Crystal record: Co2Cu7Sn3 (P3m1)

This crystal was derived from Ni2Cu7Sn3 (P3m1; itself made from Cu3Sn by substitution) by replacing Ni by Co.

Method
The geometry is from PBEsol (Quantum ESPRESSO, 60 Ry cutoff) under symmetry constraints. Single-point runs followed with r2SCAN (VASP). Values from the machine-learned potential SevenNet-0 follow a separate relaxation.

Computing times, on virtual CPUs of a shared Intel Xeon server
Method | k-points | One run
PBEsol (Quantum ESPRESSO) | 9×9×3 | 9.1 min on 16 CPUs
r2SCAN (VASP) | 9×9×3 | not given
TM (VASP) | 9×9×3 | not given
SevenNet-0 | n/a | under 1 s on 1 CPU
PBEsol+DMFT (w2dynamics) | 10×10×4 | not given
One run is the wall time to compute the 12-atom cell from scratch, at fixed geometry with those k-points, plus any analysis of its bands, orbitals and charges, which differs between methods. DMFT's k-points and times are for primitive cells, which can have fewer atoms, and one run covers its bands and all the iterations of its loop.

A machine-learned potential finds that this structure, once disturbed, distorts and gains at least 31 meV per atom. The density of states is a broadened average over interpolated bands, and can be 20% or more from the value at the Fermi level itself. The spins were started parallel, and another order may lie lower.

Structure
data_Co2Cu7Sn3
_symmetry_space_group_name_H-M 'P3m1'
_symmetry_Int_Tables_number 156
_cell_length_a 4.228
_cell_length_b 4.228
_cell_length_c 10.389
_cell_angle_alpha 90
_cell_angle_beta 90
_cell_angle_gamma 120
loop_
_atom_site_label
_atom_site_fract_x
_atom_site_fract_y
_atom_site_fract_z
Co1 0.6667 0.3333 0.4139
Co2 0.3333 0.6667 0.0806
Cu1 0.3333 0.6667 0.8304
Cu2 0 0 0.756
Cu3 0.6667 0.3333 0.9164
Cu4 0 0 0.5015
Cu5 0.3333 0.6667 0.5772
Cu6 0.6667 0.3333 0.167
Cu7 0 0 0.2562
Sn1 0 0 0.0085
Sn2 0.6667 0.3333 0.6616
Sn3 0.3333 0.6667 0.3306

Stability
At 0 K, SevenNet-0 finds almost no stiffness against one strain. In PBEsol it is unstable against its elements.

Properties
Method | Formation energy (eV/atom) | Spin moment per atom (μB) | Volume per atom (Å³) | Density of states within 0.4 eV of E_F (states/eV per atom)
PBEsol | 0.067 | 0.10 | 13.40 | 0.54
SevenNet-0 | 0.063 | n/a | 14.00 | n/a
r2SCAN | n/a | 0.22 | n/a | 0.37

It has no band gap in PBEsol. Dynamical mean-field theory (PBEsol+DMFT in w2dynamics; U = 7.3 eV and J = 0.88 eV on Co d) describes the paramagnet at 600 K. Such results depend on U and J. The paramagnet is a Fermi liquid. It has a mass enhancement of 1.5 and no large unscreened d moment.